Relaxed structures: RhAuCu4

One point defect at a time was put into RhAuCu4: Cu vacancy; Au-on-Cu antisite. The perfect cell has 24 atoms. Its lattice was held, and the atoms relaxed.

RhAuCu4 (F-43m), relaxed in PBEsol (GPAW):
{"group": "F-43m", "cell": {"a": 6.741}, "sites": [["Au", "4c", 0.25, 0.25, 0.25], ["Cu", "16e", 0.1253, 0.1253, 0.6253], ["Rh", "4a", 0, 0, 0]]}

A neutral Cu vacancy in RhAuCu4 (F-43m), 24-atom cell, relaxed in r2SCAN (VASP):
{"group": "R3m", "cell": {"a": 9.545, "c": 11.69}, "sites": [["Au", "3a", 0, 0, 0.7489], ["Au", "9b", 0.0036, 0.5018, 0.7514], ["Cu", "9b", 0.083, 0.1661, 0.5285], ["Cu", "9b", 0.1648, 0.0824, 0.2236], ["Cu", "9b", 0.1668, 0.3336, 0.7078], ["Cu", "18c", 0.0827, 0.4157, 0.5415], ["Rh", "3a", 0, 0, 0.0025], ["Rh", "9b", 0.1709, 0.3418, 0.3303]]}

A neutral Cu vacancy in RhAuCu4 (F-43m), 24-atom cell, relaxed in PBEsol (GPAW):
{"group": "R3m", "cell": {"a": 9.533, "c": 11.676}, "sites": [["Au", "3a", 0, 0, 0.748], ["Au", "9b", 0.0045, 0.5022, 0.7517], ["Cu", "9b", 0.083, 0.1661, 0.5277], ["Cu", "9b", 0.1648, 0.0824, 0.2244], ["Cu", "9b", 0.1667, 0.3335, 0.7078], ["Cu", "18c", 0.0828, 0.4158, 0.5415], ["Rh", "3a", 0, 0, 0.0023], ["Rh", "9b", 0.1708, 0.3416, 0.3304]]}

A neutral Au-on-Cu antisite in RhAuCu4 (F-43m), 24-atom cell, relaxed in r2SCAN (VASP):
{"group": "R3m", "cell": {"a": 9.545, "c": 11.69}, "sites": [["Au", "3a", 0, 0, 0.3743], ["Au", "3a", 0, 0, 0.7528], ["Au", "9b", 0.007, 0.5035, 0.7498], ["Cu", "9b", 0.0012, 0.5006, 0.3747], ["Cu", "9b", 0.0842, 0.1684, 0.5484], ["Cu", "9b", 0.1679, 0.0839, 0.2011], ["Cu", "18c", 0.0836, 0.4163, 0.5421], ["Rh", "3a", 0, 0, 0.997], ["Rh", "9b", 0.17, 0.34, 0.3338]]}

A neutral Au-on-Cu antisite in RhAuCu4 (F-43m), 24-atom cell, relaxed in PBEsol (GPAW):
{"group": "R3m", "cell": {"a": 9.533, "c": 11.676}, "sites": [["Au", "3a", 0, 0, 0.3746], ["Au", "3a", 0, 0, 0.7532], ["Au", "9b", 0.0061, 0.503, 0.7496], ["Cu", "9b", 0.0006, 0.5003, 0.3747], ["Cu", "9b", 0.0841, 0.1683, 0.5491], ["Cu", "9b", 0.1677, 0.0838, 0.2008], ["Cu", "18c", 0.0834, 0.4162, 0.5419], ["Rh", "3a", 0, 0, 0.9971], ["Rh", "9b", 0.1697, 0.3394, 0.3338]]}
